Crystal record: Cs6FeCoO5 (Cm)

The starting structure is that of Rb6Fe2O5 (Cm), with the Fe on one of its sites replaced by Co, and Rb replaced by Cs.

Method
VASP relaxed the atoms and the lattice in PBE+U, with PBE PAW potentials (O, Fe_pv, Co, Cs_sv), a 520 eV cutoff, Gaussian smearing of 0.05 eV, U = 5.3 eV on Fe d, U = 3.32 eV on Co d and 4×4×3 k-points along the computed cell's own vectors. r2SCAN was run once at that geometry, with no U, from the same starting spins. The spins are collinear and spin–orbit coupling is left out, so no moment has an orbital part. An atom's moment is the part within a sphere round it, so the atoms' moments needn't add up to the cell's. In a test, such moments on V to Ni lay typically 0.2 to 0.4 μB from measured ordered moments. In a test, a search of spin orders like the one below ended with antiparallel spins for three in four known antiferromagnets, and with parallel ones for seven in eight ferromagnets.

Computing times, on virtual CPUs of a shared server
Method | k-points | Work | Runs | Total CPU time
PBE+U (VASP) | 4×4×3 | 1 cell of 13 atoms, relaxed | 10 | 3.9 h
r2SCAN (VASP) | 4×4×3 | 1 cell of 13 atoms, fixed geometry | 1 | 32 min
A total includes any relaxation, mostly from another method's geometry, and further runs for band edges, spin states, other properties or references, whose cells and meshes can differ.

The PBE+U formation energy is against the pure elements, each relaxed by the same method but with no U on Fe or Co. It includes the fitted corrections of Wang et al. (2021) that the Materials Project uses: −0.687 eV for each O, −2.256 eV for each Fe and −1.638 eV for each Co. In a test on known compounds, such values lay typically 0.05 eV per atom from measured enthalpies, and over 0.18 in one case of ten. It doesn't show whether the crystal is stable against other compounds.

Results
Property | Method and value
Net spin moment of the 13-atom cell | PBE+U gives 1.00 μB, r2SCAN gives 1.00 μB
Formation energy | PBE+U gives −1.396 eV/atom
Volume | PBE+U gives 26.89 Å³ per atom

In PBE+U the state given has antiparallel spins that don't cancel, and a gap at the computed k-points. Its spins started with sizes of 5 μB on Fe and 4 μB on Co. The crystal was first relaxed from a start with parallel spins, and two other patterns of signs were then tried at that geometry. The lower lay 33 meV per atom of Co or Fe below the first state, so it was relaxed in its turn and is the one given. The first had parallel spins, with a net moment of 7.00 μB for this cell. An order that wasn't tried may lie lower. The relaxation kept the symmetry of the atoms and their starting spins. Any distortions of under 0.02 Å were then averaged out.

Structure
The crystal is monoclinic (Cm). Its 13-atom cell in extended XYZ format, in Å:
13
Lattice="3.7689 -6.2663 -0.0306 3.7689 6.2663 -0.0306 -0.7723 0 7.4059" pbc="T T T"
O 5.178 1.629 1.644
O 1.645 1.638 5.707
O 5.178 -1.629 1.644
O -0.135 0 3.404
O 1.645 -1.638 5.707
Fe 0.984 0 4.976
Co 5.843 0 2.161
Cs 3.042 3.594 7.357
Cs 3.389 3.292 3.64
Cs 4.194 0 5.988
Cs 2.536 0 1.438
Cs 3.389 -3.292 3.64
Cs 3.042 -3.594 7.357

Spin moments in μB, in the same order of atoms:
PBE+U: −0.14 0.08 −0.14 0.00 0.08 3.65 −2.53 0.00 0.00 0.00 0.00 0.00 0.00
r2SCAN: −0.19 0.15 −0.19 0.04 0.15 3.47 −2.45 0.00 0.00 0.00 0.00 0.00 0.00